Relaxed structures: NiO2

Sheets with different numbers of (0001) layers were taken from layered NiO2, stacked as in the bulk. Each sheet stands free in vacuum, and its atoms and in-plane lattice relaxed.

A sheet of NiO2 (P-3m1), 1 layer, relaxed in rev-vdW-DF2 (VASP):
3
Lattice="2.8045 0 0 -1.4022 2.4288 0 0 0 14.8855" pbc="T T F"
O 1.402 0.81 6.497
Ni 0 0 7.443
O 0 1.619 8.389

A sheet of NiO2 (P-3m1), 2 layers, relaxed in rev-vdW-DF2 (VASP):
6
Lattice="2.8076 0 0 -1.4038 2.4314 0 0 0 19.1965" pbc="T T F"
O 1.404 0.81 6.476
Ni 0 0 7.421
O 0 1.621 8.365
O 1.404 0.81 10.831
Ni 0 0 11.775
O 0 1.621 12.721

A sheet of NiO2 (P-3m1), 3 layers, relaxed in rev-vdW-DF2 (VASP):
9
Lattice="2.8085 0 0 -1.4042 2.4322 0 0 0 23.5075" pbc="T T F"
O 1.404 0.811 6.449
Ni 0 0 7.395
O 0 1.621 8.338
O 1.404 0.811 10.809
Ni 0 0 11.754
O 0 1.621 12.699
O 1.404 0.811 15.169
Ni 0 0 16.113
O 0 1.621 17.058
